Relaxed structures: NiCuTe

In NiCuTe, every Cu atom was replaced by Zn, Ag or Au. Each began in the structure of NiCuTe, and the atoms and the lattice relaxed within its symmetry.

NiCuTe (P4/nmm), relaxed in LDA (GPAW):
{"group": "P4/nmm", "origin": 2, "cell": {"a": 3.975, "c": 5.678}, "sites": [["Cu", "2c", 0.25, 0.25, 0.7328], ["Ni", "2a", 0.25, 0.75, 0], ["Te", "2c", 0.25, 0.25, 0.2787]]}

NiCuTe (P4/nmm), relaxed in HSE06 (our DFT code):
{"group": "P4/nmm", "origin": 2, "cell": {"a": 4.07, "c": 5.785}, "sites": [["Cu", "2c", 0.25, 0.25, 0.7279], ["Ni", "2a", 0.25, 0.75, 0], ["Te", "2c", 0.25, 0.25, 0.27]]}

NiCuTe (P4/nmm), relaxed in HISS (our DFT code):
{"group": "P4/nmm", "origin": 2, "cell": {"a": 4.058, "c": 5.765}, "sites": [["Cu", "2c", 0.25, 0.25, 0.7259], ["Ni", "2a", 0.25, 0.75, 0], ["Te", "2c", 0.25, 0.25, 0.2678]]}

NiZnTe (P4/nmm), unstable to distortion according to a learned potential, relaxed in PBEsol (our DFT code):
{"group": "P4/nmm", "origin": 2, "cell": {"a": 4.207, "c": 5.741}, "sites": [["Ni", "2a", 0.25, 0.75, 0], ["Te", "2c", 0.25, 0.25, 0.2801], ["Zn", "2c", 0.25, 0.25, 0.7572]]}

NiZnTe (P4/nmm), unstable to distortion according to a learned potential, relaxed in LDA (GPAW):
{"group": "P4/nmm", "origin": 2, "cell": {"a": 4.159, "c": 5.65}, "sites": [["Ni", "2a", 0.25, 0.75, 0], ["Te", "2c", 0.25, 0.25, 0.2806], ["Zn", "2c", 0.25, 0.25, 0.7575]]}

NiZnTe (P4/nmm), unstable to distortion according to a learned potential, relaxed in r2SCAN+rVV10 (our DFT code):
{"group": "P4/nmm", "origin": 2, "cell": {"a": 4.228, "c": 5.74}, "sites": [["Ni", "2a", 0.25, 0.75, 0], ["Te", "2c", 0.25, 0.25, 0.2791], ["Zn", "2c", 0.25, 0.25, 0.758]]}

NiZnTe (P4/nmm), unstable to distortion according to a learned potential, relaxed in HSE06 (our DFT code):
{"group": "P4/nmm", "origin": 2, "cell": {"a": 4.263, "c": 5.729}, "sites": [["Ni", "2a", 0.25, 0.75, 0], ["Te", "2c", 0.25, 0.25, 0.2744], ["Zn", "2c", 0.25, 0.25, 0.753]]}

NiZnTe (P4/nmm), unstable to distortion according to a learned potential, relaxed in HISS (our DFT code):
{"group": "P4/nmm", "origin": 2, "cell": {"a": 4.249, "c": 5.682}, "sites": [["Ni", "2a", 0.25, 0.75, 0], ["Te", "2c", 0.25, 0.25, 0.2735], ["Zn", "2c", 0.25, 0.25, 0.7519]]}

NiAgTe (P4/nmm), relaxed in PBEsol (our DFT code):
{"group": "P4/nmm", "origin": 2, "cell": {"a": 4.208, "c": 6.076}, "sites": [["Ag", "2c", 0.25, 0.25, 0.7176], ["Ni", "2a", 0.25, 0.75, 0], ["Te", "2c", 0.25, 0.25, 0.2528]]}

NiAgTe (P4/nmm), relaxed in LDA (GPAW):
{"group": "P4/nmm", "origin": 2, "cell": {"a": 4.163, "c": 5.98}, "sites": [["Ag", "2c", 0.25, 0.25, 0.7185], ["Ni", "2a", 0.25, 0.75, 0], ["Te", "2c", 0.25, 0.25, 0.2538]]}

NiAgTe (P4/nmm), relaxed in r2SCAN+rVV10 (our DFT code):
{"group": "P4/nmm", "origin": 2, "cell": {"a": 4.236, "c": 6.121}, "sites": [["Ag", "2c", 0.25, 0.25, 0.7157], ["Ni", "2a", 0.25, 0.75, 0], ["Te", "2c", 0.25, 0.25, 0.2493]]}

NiAgTe (P4/nmm), relaxed in HSE06 (our DFT code):
{"group": "P4/nmm", "origin": 2, "cell": {"a": 4.247, "c": 6.151}, "sites": [["Ag", "2c", 0.25, 0.25, 0.7103], ["Ni", "2a", 0.25, 0.75, 0], ["Te", "2c", 0.25, 0.25, 0.245]]}

NiAgTe (P4/nmm), relaxed in HISS (our DFT code):
{"group": "P4/nmm", "origin": 2, "cell": {"a": 4.23, "c": 6.147}, "sites": [["Ag", "2c", 0.25, 0.25, 0.7085], ["Ni", "2a", 0.25, 0.75, 0], ["Te", "2c", 0.25, 0.25, 0.2431]]}

NiAuTe (P4/nmm), relaxed in PBEsol (our DFT code):
{"group": "P4/nmm", "origin": 2, "cell": {"a": 4.241, "c": 5.994}, "sites": [["Au", "2c", 0.25, 0.25, 0.7272], ["Ni", "2a", 0.25, 0.75, 0], ["Te", "2c", 0.25, 0.25, 0.2629]]}

NiAuTe (P4/nmm), relaxed in LDA (GPAW):
{"group": "P4/nmm", "origin": 2, "cell": {"a": 4.205, "c": 5.929}, "sites": [["Au", "2c", 0.25, 0.25, 0.7245], ["Ni", "2a", 0.25, 0.75, 0], ["Te", "2c", 0.25, 0.25, 0.2608]]}

NiAuTe (P4/nmm), relaxed in r2SCAN+rVV10 (our DFT code):
{"group": "P4/nmm", "origin": 2, "cell": {"a": 4.268, "c": 6.001}, "sites": [["Au", "2c", 0.25, 0.25, 0.7268], ["Ni", "2a", 0.25, 0.75, 0], ["Te", "2c", 0.25, 0.25, 0.2608]]}

NiAuTe (P4/nmm), relaxed in HSE06 (our DFT code):
{"group": "P4/nmm", "origin": 2, "cell": {"a": 4.281, "c": 5.987}, "sites": [["Au", "2c", 0.25, 0.25, 0.7228], ["Ni", "2a", 0.25, 0.75, 0], ["Te", "2c", 0.25, 0.25, 0.2567]]}

NiAuTe (P4/nmm), relaxed in HISS (our DFT code):
{"group": "P4/nmm", "origin": 2, "cell": {"a": 4.259, "c": 5.973}, "sites": [["Au", "2c", 0.25, 0.25, 0.7199], ["Ni", "2a", 0.25, 0.75, 0], ["Te", "2c", 0.25, 0.25, 0.2549]]}

NiAgTe (P4/nmm), held on the lattice of NiCuTe, relaxed in r2SCAN (our DFT code):
{"group": "P4/nmm", "origin": 2, "cell": {"a": 4.067, "c": 5.785}, "sites": [["Ag", "2c", 0.25, 0.25, 0.7142], ["Ni", "2a", 0.25, 0.75, 0], ["Te", "2c", 0.25, 0.25, 0.2576]]}

NiAgTe (P4/nmm), held on the lattice of NiCuTe, relaxed in PBEsol (our DFT code):
{"group": "P4/nmm", "origin": 2, "cell": {"a": 4.017, "c": 5.761}, "sites": [["Ag", "2c", 0.25, 0.25, 0.7146], ["Ni", "2a", 0.25, 0.75, 0], ["Te", "2c", 0.25, 0.25, 0.2617]]}

NiAgTe (P4/nmm), held on the lattice of NiCuTe, relaxed in LDA (GPAW):
{"group": "P4/nmm", "origin": 2, "cell": {"a": 3.975, "c": 5.677}, "sites": [["Ag", "2c", 0.25, 0.25, 0.7151], ["Ni", "2a", 0.25, 0.75, 0], ["Te", "2c", 0.25, 0.25, 0.262]]}

NiAgTe (P4/nmm), held on the lattice of NiCuTe, relaxed in r2SCAN+rVV10 (our DFT code):
{"group": "P4/nmm", "origin": 2, "cell": {"a": 4.042, "c": 5.767}, "sites": [["Ag", "2c", 0.25, 0.25, 0.7141], ["Ni", "2a", 0.25, 0.75, 0], ["Te", "2c", 0.25, 0.25, 0.2588]]}

NiAgTe (P4/nmm), held on the lattice of NiCuTe, relaxed in HSE06 (our DFT code):
{"group": "P4/nmm", "origin": 2, "cell": {"a": 4.071, "c": 5.784}, "sites": [["Ag", "2c", 0.25, 0.25, 0.7109], ["Ni", "2a", 0.25, 0.75, 0], ["Te", "2c", 0.25, 0.25, 0.2549]]}

NiAgTe (P4/nmm), held on the lattice of NiCuTe, relaxed in HISS (our DFT code):
{"group": "P4/nmm", "origin": 2, "cell": {"a": 4.058, "c": 5.765}, "sites": [["Ag", "2c", 0.25, 0.25, 0.7096], ["Ni", "2a", 0.25, 0.75, 0], ["Te", "2c", 0.25, 0.25, 0.2532]]}
